Relaxed structures from a DFT study of interstitial Cu in HfO2 (P21/c)

They can include metastable forms and reference structures, such as a clean host or a free molecule. Learned potentials proposed many of the starting structures, and made any amorphous part.

A periodic cell (CuHf24O48, charge +1), relaxed in r2SCAN:
73
Lattice="5.9776 -5.1817 -5.2301 5.9776 5.1817 -5.2301 3.3847 0 10.4407" pbc="T T T"
O 8.517 0.857 -7.02
Hf 10.269 -0.269 -6.869
Hf 7.322 -2.809 -6.315
Hf 7.313 2.378 -6.327
O 9.067 -1.736 -6.06
O 10.828 1.207 -5.347
O 11.423 -1.301 -5.154
O 6.223 -1.263 -5.1
O 6.243 3.931 -5.137
Cu 9.28 0.324 -4.54
O 8.084 -3.468 -4.44
O 7.98 1.803 -4.345
Hf 9.827 -2.426 -4.17
Hf 6.758 0.193 -3.651
Hf 12.031 0.184 -3.695
O 8.523 -0.969 -3.392
O 5.325 -3.856 -2.741
O 5.274 1.331 -2.714
O 10.419 1.353 -2.737
O 5.844 3.812 -2.555
O 5.782 -1.342 -2.479
O 10.896 -1.333 -2.512
O 7.62 -4.315 -1.808
O 7.62 0.828 -1.813
O 2.505 0.861 -1.803
O 12.736 0.855 -1.818
Hf 4.206 -0.221 -1.511
Hf 9.345 -0.235 -1.493
Hf 14.474 -0.217 -1.542
Hf 6.46 -2.817 -1.078
Hf 6.482 2.366 -1.091
O 3.058 -1.732 -0.781
O 8.165 -1.738 -0.808
O 8.201 3.439 -0.832
O 4.896 1.241 -0.109
O 9.996 1.239 -0.119
O 5.376 -1.262 0.128
O 10.475 -1.265 0.112
O 7.177 -3.466 0.801
O 7.217 1.712 0.795
O 12.299 1.712 0.799
Hf 8.915 -2.392 1.089
Hf 3.813 -2.268 1.13
Hf 8.932 2.797 1.076
Hf 0.917 0.23 1.507
Hf 6.053 0.218 1.53
Hf 11.127 0.206 1.523
O 7.75 -0.882 1.804
O 12.856 -0.885 1.755
O 2.646 -0.813 1.808
O 7.759 4.303 1.794
O 9.563 -3.855 2.487
O 4.471 1.333 2.499
O 9.575 1.328 2.495
O 4.945 -1.32 2.74
O 10.06 -1.342 2.724
O 10.064 3.836 2.717
O 6.777 0.867 3.414
Hf 3.371 -0.2 3.718
Hf 8.483 -0.23 3.694
Hf 5.59 -2.812 4.138
Hf 5.597 2.367 4.133
O 7.306 -1.735 4.41
O 7.313 3.451 4.391
O 9.137 -3.925 5.097
O 9.128 1.246 5.104
O 4.017 1.257 5.109
O 4.516 -1.259 5.34
O 6.334 1.714 6.015
Hf 8.031 -2.389 6.298
Hf 8.058 2.792 6.265
Hf 5.162 0.212 6.742
O 6.878 -0.874 7.029

A periodic cell (CuHf24O48, charge +3), relaxed in r2SCAN:
73
Lattice="5.9776 -5.1817 -5.2301 5.9776 5.1817 -5.2301 3.3847 0 10.4407" pbc="T T T"
O 8.459 0.906 -7.012
Hf 10.124 -0.221 -6.707
Hf 7.236 2.359 -6.33
O 8.994 -1.756 -6.02
O 10.843 1.259 -5.318
O 6.243 -1.261 -5.151
O 11.341 -1.262 -5.117
O 6.211 3.947 -5.091
O 8.071 -3.594 -4.444
O 8.094 1.756 -4.448
Hf 9.851 -2.358 -4.139
Hf 9.859 2.714 -4.131
Hf 6.964 0.219 -3.762
Hf 12.026 0.195 -3.697
Hf 6.594 -4.978 -3.553
O 8.629 -0.905 -3.458
O 5.365 1.332 -2.772
O 5.202 -3.805 -2.663
O 10.437 1.306 -2.727
O 5.907 -1.377 -2.577
O 10.932 -1.353 -2.507
O 5.743 3.848 -2.466
O 7.586 -4.346 -1.832
O 7.62 0.833 -1.833
O 12.743 0.866 -1.812
Hf 4.515 -0.207 -1.685
O 2.563 0.812 -1.649
Hf 9.352 -0.231 -1.526
Hf 14.435 -0.218 -1.535
Hf 6.484 -2.816 -1.059
Hf 6.499 2.38 -1.095
O 8.202 3.458 -0.895
O 8.196 -1.753 -0.823
O 3.039 -1.587 -0.792
O 4.898 1.232 -0.145
O 9.984 1.255 -0.133
Cu 2.57 0.001 -0.002
O 5.391 -1.274 0.057
O 10.487 -1.257 0.105
O 7.201 -3.467 0.806
O 7.19 1.744 0.784
O 12.278 1.748 0.791
Hf 8.919 -2.373 1.076
Hf 8.916 2.8 1.059
Hf 6.037 0.216 1.508
Hf 11.118 0.23 1.497
O 2.569 -0.812 1.642
O 7.73 -0.867 1.782
O 12.849 -0.837 1.806
O 7.766 4.316 1.793
O 9.625 -3.841 2.517
O 4.425 1.324 2.475
O 9.541 1.352 2.479
O 4.87 -1.34 2.684
O 10.034 -1.307 2.7
O 10.068 3.857 2.729
O 6.728 0.866 3.407
Hf 3.385 -0.164 3.698
Hf 8.444 -0.196 3.669
Hf 5.574 -2.811 4.124
Hf 10.613 -2.715 4.104
Hf 5.576 2.379 4.143
O 7.291 -1.715 4.396
O 7.303 3.437 4.419
O 9.104 -3.911 5.143
O 4.008 1.242 5.106
O 9.131 1.26 5.088
O 4.508 -1.244 5.327
O 6.293 1.719 6.096
Hf 8.011 -2.367 6.26
Hf 7.994 2.8 6.297
Hf 5.131 0.163 6.734
O 6.906 -0.841 7.037

A periodic cell (CuHf24O48, charge -1), relaxed in r2SCAN:
73
Lattice="5.9776 -5.1817 -5.2301 5.9776 5.1817 -5.2301 3.3847 0 10.4407" pbc="T T T"
O 8.412 0.847 -7.011
Hf 10.184 -0.196 -6.748
Hf 7.315 -2.822 -6.392
Hf 7.284 2.397 -6.32
O 9.034 -1.744 -6.055
O 10.811 1.253 -5.319
O 11.396 -1.246 -5.157
O 6.267 -1.202 -5.147
O 6.196 3.967 -5.127
O 8.015 1.763 -4.418
Hf 9.908 -2.414 -4.248
Hf 4.72 -2.387 -4.099
Hf 9.764 2.822 -4.135
Hf 6.831 0.294 -3.713
Hf 12.005 0.257 -3.741
Hf 6.863 -4.873 -3.635
Cu 7.445 -2.369 -3.469
O 8.654 -0.834 -3.514
O 5.308 1.406 -2.765
O 5.068 -3.907 -2.67
O 10.42 1.338 -2.733
O 10.929 -1.334 -2.545
O 5.776 3.871 -2.517
O 5.629 -1.173 -2.439
O 2.509 0.939 -1.958
O 7.637 0.862 -1.846
O 12.745 0.887 -1.849
O 7.552 -4.462 -1.685
Hf 9.373 -0.206 -1.554
Hf 14.465 -0.2 -1.561
Hf 4.137 -0.182 -1.504
Hf 6.413 -2.782 -1.174
Hf 6.482 2.392 -1.15
O 3.01 -1.702 -0.794
O 8.163 -1.696 -0.847
O 8.217 3.395 -0.837
O 4.964 1.275 -0.175
O 9.998 1.251 -0.136
O 5.323 -1.246 0.129
O 10.48 -1.249 0.07
O 2.351 1.451 0.552
O 7.18 -3.427 0.778
O 7.195 1.73 0.789
O 12.315 1.705 0.78
Hf 8.899 -2.374 1.029
Hf 8.904 2.81 1.066
Hf 6.035 0.199 1.496
Hf 11.126 0.229 1.507
O 2.608 -0.883 1.836
O 7.744 -0.866 1.779
O 12.797 -0.89 1.793
O 7.741 4.33 1.762
O 9.543 -3.849 2.433
O 4.466 1.323 2.453
O 9.537 1.344 2.468
O 4.958 -1.343 2.721
O 10.036 -1.342 2.681
O 10.041 3.858 2.7
O 6.764 0.866 3.39
Hf 3.353 -0.235 3.679
Hf 8.48 -0.215 3.674
Hf 5.612 -2.799 4.143
Hf 5.591 2.377 4.093
O 7.33 -1.718 4.413
O 7.289 3.487 4.37
O 9.147 -3.889 5.051
O 4.011 1.268 5.054
O 9.101 1.282 5.077
O 4.501 -1.259 5.313
O 6.332 1.729 5.953
Hf 8.035 2.859 6.281
Hf 5.162 0.223 6.675
O 6.823 -0.883 7.002

A periodic cell (CuHf24O48, atomic moments summing to 0.8 μB), relaxed in r2SCAN:
73
Lattice="5.9776 -5.1817 -5.2301 5.9776 5.1817 -5.2301 3.3847 0 10.4407" pbc="T T T"
O 8.505 0.862 -7.018
Hf 10.259 -0.239 -6.791
Hf 7.323 -2.825 -6.317
Hf 7.301 2.377 -6.323
O 9.097 -1.839 -6.137
O 10.926 1.311 -5.371
O 11.514 -1.311 -5.182
O 6.222 -1.269 -5.1
O 6.244 3.923 -5.14
Cu 9.236 0.271 -4.484
O 8.069 -3.468 -4.448
O 7.998 1.78 -4.352
Hf 9.812 -2.363 -4.21
Hf 11.992 0.187 -3.726
Hf 6.755 0.181 -3.636
O 8.434 -1.047 -3.299
O 5.334 -3.853 -2.748
O 5.265 1.333 -2.712
O 10.401 1.354 -2.74
O 5.845 3.821 -2.556
O 5.758 -1.339 -2.474
O 10.895 -1.321 -2.504
O 7.637 -4.316 -1.818
O 2.48 0.815 -1.798
O 7.62 0.831 -1.811
O 12.723 0.853 -1.824
Hf 14.455 -0.219 -1.556
Hf 4.204 -0.216 -1.502
Hf 9.341 -0.24 -1.488
Hf 6.487 -2.809 -1.096
Hf 6.476 2.377 -1.108
O 8.228 3.428 -0.851
O 3.059 -1.743 -0.792
O 8.173 -1.716 -0.758
O 10.002 1.237 -0.116
O 4.9 1.251 -0.114
O 10.489 -1.267 0.12
O 5.379 -1.23 0.124
O 7.205 -3.469 0.809
O 7.227 1.71 0.79
O 12.296 1.719 0.799
Hf 8.91 -2.386 1.104
Hf 3.833 -2.285 1.105
Hf 8.926 2.802 1.068
Hf 0.914 0.224 1.504
Hf 6.042 0.239 1.525
Hf 11.136 0.203 1.53
O 7.746 -0.871 1.817
O 12.862 -0.864 1.772
O 2.657 -0.819 1.789
O 7.747 4.298 1.788
O 9.563 -3.858 2.489
O 9.571 1.329 2.497
O 4.475 1.353 2.493
O 4.953 -1.324 2.73
O 10.059 -1.34 2.733
O 10.056 3.831 2.709
O 6.774 0.873 3.424
Hf 3.381 -0.2 3.699
Hf 8.479 -0.226 3.699
Hf 5.589 -2.815 4.134
Hf 5.586 2.374 4.131
O 7.308 -1.741 4.405
O 7.309 3.454 4.401
O 9.119 -3.939 5.094
O 9.125 1.247 5.111
O 4.019 1.255 5.106
O 4.524 -1.258 5.335
O 6.327 1.724 6.029
Hf 8.034 -2.397 6.3
Hf 8.048 2.813 6.286
Hf 5.164 0.207 6.738
O 6.881 -0.87 7.016

A periodic cell (CuHf24O48, charge +2, atomic moments summing to 0.9 μB), relaxed in r2SCAN:
73
Lattice="5.9776 -5.1817 -5.2301 5.9776 5.1817 -5.2301 3.3847 0 10.4407" pbc="T T T"
O 8.457 0.877 -7.017
Hf 10.139 -0.223 -6.711
Hf 7.252 -2.749 -6.327
Hf 7.274 2.367 -6.333
O 9.002 -1.751 -6.024
O 10.846 1.254 -5.318
O 6.241 -1.256 -5.15
O 11.335 -1.263 -5.112
O 6.216 3.943 -5.094
O 8.035 -3.518 -4.408
O 8.085 1.75 -4.445
Hf 9.813 -2.368 -4.136
Hf 9.836 2.747 -4.142
Hf 6.948 0.221 -3.757
Hf 12.014 0.198 -3.697
Hf 6.651 -4.975 -3.563
O 8.631 -0.878 -3.452
O 5.356 1.334 -2.772
O 5.217 -3.81 -2.669
O 10.43 1.32 -2.73
O 5.893 -1.373 -2.571
O 10.922 -1.35 -2.505
O 5.753 3.846 -2.467
O 7.582 -4.346 -1.8
O 7.616 0.842 -1.826
O 12.735 0.86 -1.807
Hf 4.459 -0.209 -1.676
O 2.556 0.838 -1.732
Hf 9.348 -0.224 -1.529
Hf 14.44 -0.216 -1.537
Hf 6.47 -2.811 -1.059
Hf 6.486 2.379 -1.088
O 8.193 3.453 -0.861
O 3.074 -1.664 -0.83
O 8.189 -1.747 -0.824
O 4.892 1.236 -0.144
O 9.985 1.254 -0.131
Cu 2.567 0.001 -0.004
O 5.394 -1.265 0.067
O 10.485 -1.256 0.103
O 7.192 -3.458 0.816
O 7.188 1.741 0.794
O 12.283 1.744 0.794
Hf 8.916 -2.375 1.076
Hf 8.917 2.805 1.065
Hf 6.031 0.215 1.509
Hf 11.123 0.223 1.5
O 2.576 -0.839 1.723
O 7.737 -0.86 1.779
O 12.854 -0.845 1.799
O 7.758 4.317 1.795
O 9.599 -3.841 2.511
O 4.429 1.324 2.479
O 9.55 1.349 2.477
O 4.895 -1.341 2.691
O 10.041 -1.321 2.702
O 10.065 3.856 2.724
O 6.736 0.864 3.407
Hf 3.373 -0.187 3.691
Hf 8.458 -0.2 3.669
Hf 5.577 -2.809 4.126
Hf 5.576 2.375 4.137
O 7.301 -1.724 4.386
O 7.306 3.441 4.408
O 9.101 -3.918 5.135
O 4.006 1.244 5.105
O 9.136 1.261 5.083
O 4.51 -1.245 5.327
O 6.302 1.726 6.062
Hf 8.024 -2.372 6.26
Hf 8.008 2.801 6.29
Hf 5.143 0.186 6.741
O 6.91 -0.839 7.003

A periodic cell (CuHf48O96, charge +1), relaxed in r2SCAN:
145
Lattice="-4.249 10.3634 -5.2171 -4.249 -10.3634 -5.2171 -6.8419 0 10.4537" pbc="T T T"
Hf -7.597 0.216 -8.906
O -8.687 -1.336 -7.707
O -6.862 -4.316 -7.017
O -6.855 0.874 -7.022
Hf -10.258 -0.223 -6.741
Hf -8.039 -2.811 -6.298
Hf -8.036 2.369 -6.3
O -6.321 -1.72 -6.024
O -6.324 3.463 -6.014
O -4.488 -9.102 -5.325
O -4.499 -3.928 -5.323
O -9.6 1.248 -5.335
O -4.496 1.261 -5.336
O -4.494 6.431 -5.336
O -9.129 -1.264 -5.096
O -7.301 -3.456 -4.404
O -7.302 1.72 -4.407
O -7.284 6.904 -4.415
Hf -5.594 -7.564 -4.126
Hf -10.692 -2.384 -4.123
Hf -5.588 -2.362 -4.136
Hf -5.58 2.801 -4.125
Hf -5.567 7.989 -4.131
Hf -8.475 -4.966 -3.687
Hf -8.469 0.204 -3.687
Hf -3.374 0.231 -3.692
Hf -8.446 5.392 -3.711
Hf -3.354 5.396 -3.687
Hf -3.492 -4.971 -3.646
O -6.751 -6.042 -3.411
O -11.865 -0.878 -3.404
O -6.748 -0.868 -3.411
O -6.737 4.317 -3.418
O -4.922 -9.03 -2.721
O -10.05 -3.855 -2.713
O -4.967 -3.838 -2.704
O -10.035 1.318 -2.717
O -4.933 1.332 -2.72
O -4.923 6.515 -2.721
O -4.464 -6.509 -2.483
O -9.554 -1.346 -2.484
O -4.436 -1.336 -2.492
O -9.519 3.812 -2.529
O -4.438 3.844 -2.489
O -7.749 -4.325 -1.784
O -2.629 -4.332 -1.803
O -7.723 0.847 -1.795
O -12.831 0.874 -1.791
O -2.624 0.874 -1.793
O -7.731 6.038 -1.8
Hf -6.039 -5.402 -1.499
Hf -11.12 -0.228 -1.515
Hf -6.006 -0.227 -1.514
Hf -6.005 4.961 -1.517
Hf -8.907 -2.812 -1.068
Hf -3.783 -2.801 -1.078
Hf -8.879 2.356 -1.08
Hf -3.796 2.376 -1.078
Hf -8.889 7.548 -1.081
O -7.183 -6.927 -0.808
O -12.296 -1.73 -0.792
O -7.181 -1.733 -0.794
O -2.061 -1.723 -0.812
O -7.165 3.442 -0.806
O -2.073 3.452 -0.802
O -7.185 8.627 -0.807
O -10.473 -3.935 -0.093
O -5.35 -3.93 -0.108
O -10.462 1.242 -0.102
O -5.355 1.245 -0.107
O -10.5 6.401 -0.112
O -5.362 6.434 -0.109
O -9.986 -6.441 0.135
O -4.872 -6.443 0.108
O -9.986 -1.266 0.133
O -4.871 -1.269 0.125
O -9.927 3.887 0.099
O -4.87 3.922 0.126
O -8.152 -8.647 0.81
O -13.276 -3.46 0.822
O -8.161 -3.472 0.825
O -13.251 1.704 0.807
O -8.146 1.702 0.815
O -3.053 1.719 0.816
O -8.174 6.896 0.806
Hf -6.422 -7.588 1.069
Hf -11.556 -2.378 1.103
Hf -6.442 -2.388 1.092
Hf -11.517 2.755 1.078
Hf -6.432 2.793 1.091
Hf -9.343 -4.968 1.544
Hf -9.319 0.2 1.538
Hf -4.22 0.206 1.531
Hf -9.3 5.373 1.546
O -7.61 -6.068 1.78
O -12.723 -0.871 1.823
O -7.612 -0.885 1.823
O -2.497 -0.873 1.803
O -12.817 4.224 1.85
O -7.609 4.298 1.819
O -5.773 -3.867 2.492
O -10.896 -3.845 2.521
O -10.887 1.327 2.503
O -5.788 1.322 2.504
O -10.916 6.544 2.497
O -10.413 -6.513 2.75
O -5.303 -1.35 2.737
O -10.412 -1.343 2.747
O -5.304 3.838 2.737
O -10.446 3.85 2.733
O -10.419 9.052 2.748
O -8.568 -4.318 3.447
O -8.586 0.862 3.432
O -3.481 0.856 3.423
O -8.6 6.036 3.428
Hf -6.815 -5.449 3.592
Hf -11.991 -5.406 3.717
Hf -11.986 -0.217 3.711
Hf -6.868 -0.217 3.702
Hf -6.866 4.958 3.714
Hf -11.992 4.956 3.754
Hf -9.775 -2.798 4.143
Hf -4.658 2.365 4.14
Hf -9.761 -7.989 4.151
Hf -9.761 2.369 4.15
Hf -9.763 7.557 4.152
O -8.021 -6.914 4.405
O -8.048 -1.719 4.45
O -8.049 3.457 4.427
O -6.223 1.252 5.118
O -10.851 -1.25 5.348
O -10.86 -6.437 5.366
O -5.728 -1.255 5.354
O -10.854 3.925 5.352
O -10.847 9.11 5.356
Cu -7.801 -4.847 5.912
O -9.033 1.729 6.042
O -9.098 -3.372 6.117
Hf -7.308 2.805 6.322
Hf -7.296 -2.251 6.353
Hf -5.069 0.232 6.761
O -8.475 -0.813 7.046
O -8.476 4.314 7.042
O -6.648 1.344 7.736
Hf -7.743 -0.194 8.951

A periodic cell (CuHf48O96, charge +3), relaxed in r2SCAN:
145
Lattice="-4.249 10.3634 -5.2171 -4.249 -10.3634 -5.2171 -6.8419 0 10.4537" pbc="T T T"
Hf -7.889 0.216 -8.76
O -8.731 -1.315 -7.678
O -6.858 -4.3 -7.033
O -6.902 0.877 -7.044
Hf -10.334 -0.213 -6.673
Hf -8.03 -2.804 -6.294
Hf -8.049 2.416 -6.271
O -6.304 -1.703 -6.101
O -6.318 3.465 -6.015
O -4.51 -9.089 -5.281
O -4.488 -3.93 -5.338
O -9.597 1.257 -5.31
O -4.489 1.261 -5.347
O -4.492 6.44 -5.333
O -9.124 -1.256 -5.111
O -7.286 -3.444 -4.422
O -7.266 1.739 -4.419
O -7.308 6.9 -4.408
Hf -10.672 -2.415 -4.15
Hf -5.631 -7.526 -4.131
Hf -5.552 -2.38 -4.149
Hf -5.555 2.829 -4.123
Hf -5.627 7.975 -4.123
Hf -8.469 -4.962 -3.691
Hf -3.359 -4.965 -3.686
Hf -8.388 0.214 -3.748
Hf -3.351 0.218 -3.69
Hf -8.472 5.39 -3.679
Hf -3.35 5.404 -3.693
O -6.697 -0.853 -3.45
O -6.756 -6.03 -3.407
O -11.819 -0.876 -3.377
O -6.747 4.315 -3.407
O -5.034 -8.978 -2.661
O -10.035 -3.855 -2.705
O -4.923 -3.845 -2.728
O -9.99 1.316 -2.743
O -4.912 1.344 -2.723
O -4.917 6.534 -2.721
O -4.439 -6.507 -2.498
O -9.437 -1.385 -2.544
O -4.42 -1.336 -2.496
O -9.557 3.83 -2.482
O -4.429 3.864 -2.494
O -7.718 -4.333 -1.796
O -2.607 -4.316 -1.814
O -7.727 0.844 -1.806
O -2.603 0.884 -1.799
O -7.727 6.05 -1.796
Hf -10.832 -0.216 -1.662
O -12.785 0.808 -1.631
Hf -6.005 -5.401 -1.512
Hf -5.988 -0.218 -1.521
Hf -6.002 4.975 -1.524
Hf -8.842 -2.837 -1.072
Hf -3.797 -2.812 -1.091
Hf -8.847 2.389 -1.079
Hf -3.803 2.38 -1.082
Hf -8.918 7.536 -1.079
O -7.188 -6.918 -0.781
O -7.156 -1.732 -0.806
O -2.067 -1.732 -0.804
O -12.321 -1.584 -0.765
O -7.166 3.465 -0.794
O -2.076 3.473 -0.801
O -7.207 8.627 -0.784
O -10.476 -3.908 -0.095
O -5.356 -3.93 -0.11
O -10.448 1.236 -0.127
O -5.364 1.256 -0.11
O -10.474 6.431 -0.093
O -5.353 6.441 -0.109
Cu -12.777 0.003 0.017
O -9.986 -6.432 0.136
O -4.871 -6.441 0.122
O -9.961 -1.274 0.077
O -4.86 -1.256 0.124
O -9.98 3.925 0.131
O -4.868 3.931 0.124
O -8.147 -3.472 0.816
O -13.248 -3.432 0.809
O -13.241 1.587 0.799
O -8.157 1.733 0.818
O -3.069 1.733 0.821
O -8.155 6.899 0.812
O -8.169 -8.66 0.898
Hf -6.443 -7.558 1.09
Hf -11.477 -2.469 1.109
Hf -6.422 -2.38 1.096
Hf -11.482 2.843 1.105
Hf -6.428 2.813 1.106
Hf -9.305 -4.979 1.544
Hf -9.303 0.216 1.526
Hf -4.237 0.219 1.535
Hf -9.318 5.415 1.542
O -12.777 -0.805 1.665
O -7.615 -6.063 1.83
O -7.621 -0.883 1.813
O -2.498 -0.844 1.82
O -12.75 4.246 1.821
O -7.617 4.317 1.828
O -10.886 -3.86 2.513
O -5.796 -3.863 2.508
O -10.911 1.335 2.486
O -5.804 1.338 2.511
O -10.909 6.512 2.519
O -10.429 -6.503 2.738
O -10.487 -1.341 2.703
O -5.313 -1.343 2.738
O -5.302 3.845 2.742
O -10.406 3.853 2.732
O -10.403 9.03 2.766
O -8.591 -4.322 3.436
O -8.604 0.858 3.419
O -8.565 6.119 3.431
O -3.528 0.854 3.464
Hf -12.01 -5.384 3.708
Hf -6.874 -5.403 3.708
Hf -11.97 -0.16 3.721
Hf -6.874 -0.217 3.705
Hf -11.997 4.95 3.71
Hf -6.865 4.966 3.701
Hf -9.838 -7.894 4.142
Hf -9.747 2.382 4.15
Hf -9.832 7.523 4.147
Hf -9.759 -2.808 4.155
Hf -4.672 2.381 4.164
O -8.066 -6.93 4.442
O -8.051 -1.721 4.431
O -8.041 3.465 4.428
O -6.222 1.243 5.137
O -10.839 -6.454 5.346
O -10.844 -1.242 5.332
O -10.841 3.934 5.344
O -5.736 -1.26 5.362
O -10.868 9.127 5.378
O -9.025 -3.464 6.04
O -9.016 1.722 6.037
Hf -7.32 -2.381 6.319
Hf -7.307 2.808 6.314
Hf -5.096 0.161 6.747
O -8.462 -0.858 7.05
O -8.476 4.322 7.032
O -6.578 1.341 7.764
Hf -7.763 -0.215 8.942

A periodic cell (CuHf48O96, charge -1), relaxed in r2SCAN:
145
Lattice="-4.249 10.3634 -5.2171 -4.249 -10.3634 -5.2171 -6.8419 0 10.4537" pbc="T T T"
Hf -7.625 0.296 -8.822
Cu -7.041 2.803 -8.641
O -8.724 -1.353 -7.696
O -6.876 -4.328 -7.013
O -6.946 0.706 -6.869
Hf -10.286 -0.226 -6.707
Hf -8.075 2.389 -6.354
Hf -8.044 -2.81 -6.302
O -6.302 -1.781 -6.02
O -6.328 3.484 -6.025
O -4.467 -9.081 -5.355
O -4.51 -3.915 -5.32
O -9.648 1.245 -5.295
O -4.498 1.263 -5.34
O -4.502 6.437 -5.337
O -9.129 -1.268 -5.086
O -7.317 -3.452 -4.398
O -7.307 1.739 -4.405
O -7.294 6.891 -4.419
Hf -5.518 -7.575 -4.071
Hf -10.701 -2.38 -4.125
Hf -5.602 -2.358 -4.123
Hf -5.598 2.803 -4.141
Hf -5.58 8.009 -4.123
Hf -8.477 -4.969 -3.69
Hf -3.409 -4.892 -3.682
Hf -8.478 0.239 -3.71
Hf -3.364 0.226 -3.688
Hf -8.476 5.395 -3.694
Hf -3.365 5.396 -3.69
O -6.799 -6.052 -3.403
O -11.875 -0.884 -3.408
O -6.759 -0.855 -3.415
O -6.756 4.314 -3.411
O -10.074 -3.84 -2.716
O -4.948 -3.788 -2.706
O -10.038 1.338 -2.717
O -4.924 1.341 -2.723
O -4.932 6.509 -2.729
O -5.166 -9.108 -2.647
O -9.573 -1.32 -2.475
O -4.438 -1.309 -2.481
O -9.563 3.85 -2.487
O -4.439 3.846 -2.491
O -4.6 -6.364 -2.425
O -12.81 0.902 -1.903
O -7.781 -4.282 -1.801
O -2.61 -4.301 -1.817
O -7.716 0.874 -1.812
O -2.606 0.882 -1.805
O -7.738 6.04 -1.796
Hf -6.09 -5.372 -1.474
Hf -11.141 -0.21 -1.52
Hf -6.006 -0.209 -1.52
Hf -6.003 4.966 -1.527
Hf -8.931 -2.787 -1.072
Hf -3.795 -2.797 -1.073
Hf -8.866 2.378 -1.111
Hf -3.768 2.38 -1.06
Hf -8.915 7.544 -1.079
O -7.224 -6.904 -0.789
O -12.32 -1.696 -0.779
O -7.202 -1.707 -0.796
O -2.088 -1.707 -0.8
O -7.17 3.462 -0.803
O -2.048 3.457 -0.78
O -7.215 8.611 -0.784
O -10.486 -3.917 -0.101
O -5.371 -3.904 -0.101
O -10.394 1.261 -0.14
O -5.359 1.262 -0.115
O -10.49 6.433 -0.102
O -5.368 6.436 -0.117
O -10.006 -6.43 0.126
O -4.914 -6.426 0.144
O -4.885 -1.252 0.122
O -10.008 -1.249 0.139
O -9.942 3.933 0.105
O -4.874 3.929 0.118
O -13.006 1.461 0.583
O -8.178 -8.64 0.794
O -13.286 -3.46 0.825
O -8.171 -3.456 0.815
O -8.151 1.729 0.816
O -3.036 1.706 0.814
O -8.176 6.896 0.818
Hf -11.429 2.765 1.016
Hf -6.449 -7.564 1.089
Hf -11.58 -2.355 1.117
Hf -6.447 -2.374 1.088
Hf -6.439 2.814 1.093
Hf -9.348 -4.959 1.536
Hf -9.322 0.211 1.535
Hf -4.219 0.223 1.533
Hf -9.34 5.409 1.542
O -7.631 -6.046 1.809
O -7.622 -0.871 1.812
O -2.55 -0.911 1.826
O -12.688 4.347 1.757
O -7.628 4.317 1.814
O -12.746 -0.891 1.871
O -5.801 -3.854 2.498
O -10.917 -3.847 2.513
O -10.892 1.325 2.495
O -5.813 1.336 2.49
O -10.914 6.525 2.509
O -10.421 -6.523 2.729
O -10.407 -1.342 2.743
O -5.328 -1.35 2.729
O -10.413 3.843 2.728
O -5.329 3.851 2.735
O -10.422 9.037 2.738
O -8.604 -4.306 3.428
O -8.591 0.87 3.427
O -8.609 6.063 3.434
O -3.551 0.824 3.45
Hf -11.995 -5.405 3.721
Hf -6.883 -5.392 3.693
Hf -12.01 -0.239 3.727
Hf -6.877 -0.222 3.699
Hf -11.978 4.97 3.715
Hf -6.887 4.976 3.705
Hf -9.747 -8.023 4.096
Hf -9.78 -2.801 4.147
Hf -9.777 2.369 4.143
Hf -4.672 2.368 4.131
Hf -9.785 7.577 4.163
O -8.032 -6.906 4.409
O -8.06 -1.719 4.425
O -8.061 3.465 4.424
O -6.242 1.255 5.103
O -10.811 -6.397 5.338
O -5.752 -1.265 5.335
O -10.853 3.93 5.344
O -10.859 -1.249 5.359
O -10.879 9.127 5.355
O -9.043 -3.434 6.044
O -9.029 1.724 6.034
Hf -7.317 -2.366 6.318
Hf -7.315 2.813 6.313
Hf -5.089 0.214 6.717
O -8.483 -0.863 7.041
O -8.487 4.308 7.043
O -6.652 1.328 7.709
Hf -7.736 -0.212 8.944
